Tetragonal HfNbSi2O8 from first principles

This crystal was built from HfZrSi2O8 (I-4; itself made from ZrSiO4 by substitution) by replacing Zr by Nb.

The geometry is from PBEsol (VASP, 520 eV cutoff) under symmetry constraints. Values from the machine-learned potential SevenNet-0 follow a separate relaxation.

Computing times, on virtual CPUs of a shared server
Method | k-points | One run
PBEsol (VASP) | 7×7×7 | 3.8 min on 1 CPU
SevenNet-0 | n/a | under 1 s on 1 CPU
One run is the wall time to compute the 12-atom cell from scratch, at fixed geometry with those k-points, plus any analysis of its bands, orbitals and charges, which differs between methods.

The density of states is a broadened average over interpolated bands, and can be 20% or more from the value at the Fermi level itself. The orbitals' densities at the program's own Fermi level add up to more than the PBEsol density of states. Two such values in three are over 10% too low, and some by half.

Formation energy (eV/atom): PBEsol gives −2.927, SevenNet-0 gives −2.821
Volume per atom (Å³): PBEsol gives 9.46, SevenNet-0 gives 9.85
Bulk modulus (GPa): SevenNet-0 gives 224
Density of states within 0.4 eV of E_F (states/eV per atom): PBEsol gives 0.24

It has no band gap in PBEsol, and the states at the Fermi level are mainly Nb d.

At 0 K, SevenNet-0 finds no imaginary vibration in a supercell of 48 atoms.

Tetragonal, I-4 (No. 82), with a = 4.716 Å, c = 10.212 Å
O 8g (0.346, 0.265, 0.1691), 8g (0.157, 0.739, 0.0812)
Si 2a (0, 0, 0), 2d (1/2, 0, 1/4)
Nb 2b (0, 0, 1/2)
Hf 2c (0, 1/2, 1/4)